Computed properties of PbNiO3 (Pm-3m)

PbNiO3 was built from SrNiO3 (Pm-3m) by replacing Sr by Pb.

We optimised the atoms and lattice with plane-wave r2SCAN in our DFT code, keeping the symmetry. For comparison we relaxed it with the hybrid HSE06 (our DFT code), PBEsol (our DFT code) and AM05+U (VASP; U = 5.3 eV on Ni d).

Computing times, on virtual CPUs of a shared AMD EPYC server
Method | k-points | One run
r2SCAN (our DFT code) | 10×10×10 | 21 s on 1 CPU
r2SCAN (VASP) | 10×10×10 | not given
PBEsol (our DFT code) | 10×10×10 | 13 s on 1 CPU
AM05+U (VASP) | 10×10×10 | not given
MN15-L (VASP) | 10×10×10 | not given
r2SCAN+rVV10 (VASP) | 10×10×10 | not given
HSE06 (our DFT code) | 8×8×8 | 28 s on 2 CPUs
HSE12s (our DFT code) | 8×8×8 | 32 s on 2 CPUs
RPA@r2SCAN (VASP) | n/a | not given
PBEsol+DMFT (w2dynamics) | 18×18×18 | not given
One run is the wall time to compute the 5-atom cell from scratch, at fixed geometry with those k-points, plus any analysis of its bands, orbitals and charges, which differs between methods. The RPA's time for a cell covers about twenty starts of its program, on the primitive cell and several k-meshes, which count as one run. DMFT's k-points and times are for primitive cells, which can have fewer atoms, and one run covers its bands and all the iterations of its loop.

A machine-learned potential finds that this structure, once disturbed, distorts and gains at least 326 meV per atom. The properties listed below are for a state with no moment on Ni. HSE06 tends to make a metal's bands too wide and its moments too large, so a GGA is often nearer to measurement. The density of states is a broadened average over interpolated bands, and can be 20% or more from the value at the Fermi level itself.

Property | r2SCAN | HSE06 | PBEsol | AM05+U
Formation energy (eV/atom) | −0.872 | −0.553 | −0.789 | n/a
Volume per atom (Å³) | 10.83 | 10.73 | 10.75 | 10.32
Bulk modulus (GPa) | n/a | 185 | 183 | n/a
Density of states at E_F (states/eV per atom) | 0.62 | 0.51 | 0.59 | 0.55
Shear modulus (GPa) | n/a | n/a | 82 | n/a
Debye temperature from elasticity (K) | n/a | n/a | 439 | n/a

It has no band gap in r2SCAN, and the states at the Fermi level are mainly O p and Ni d. It has none in HSE06 or HSE12s either. The machine-learned potential MACE-MPA-0 disagrees on the volume per atom, giving 11.85 Å³. Dynamical mean-field theory (PBEsol+DMFT in w2dynamics; U = 8.9 eV and J = 0.93 eV on Ni d; a static U of 8 eV on O p) describes the paramagnet at 600 K. Such results depend on U and J, and some true Mott insulators stay metals. The paramagnet is a Fermi liquid. It has a mass enhancement of 1.3 and no large unscreened d moment.

A sample of this composition has been made, with a cell that fits R3c (quoted by Hao et al., 2012).

At 0 K, PBEsol finds it unstable, with imaginary vibration at the zone centre (down to 72i cm⁻¹). The RPA's numerical error is about 5 meV per atom in a crystal with a clear gap and 15 in one without (40 in a magnetic metal), or at times three times that, so it doesn't resolve smaller differences. Its formation energies count from magnetic elements whose own energies can be 0.1 to 0.2 eV per atom off. In RPA@r2SCAN (VASP), at the r2SCAN geometry, this crystal's formation energy from the elements is −0.786 eV/atom.

The crystal is cubic (Pm-3m). Its primitive cell in JSON:
{"lattice_angstrom": [[3.7837, 0.0, 0.0], [0.0, 3.7837, 0.0], [0.0, 0.0, 3.7837]], "species": ["O", "O", "O", "Ni", "Pb"], "fractional": [[0.0, 0.5, 0.5], [0.5, 0.0, 0.5], [0.5, 0.5, 0.0], [0.5, 0.5, 0.5], [0.0, 0.0, 0.0]]}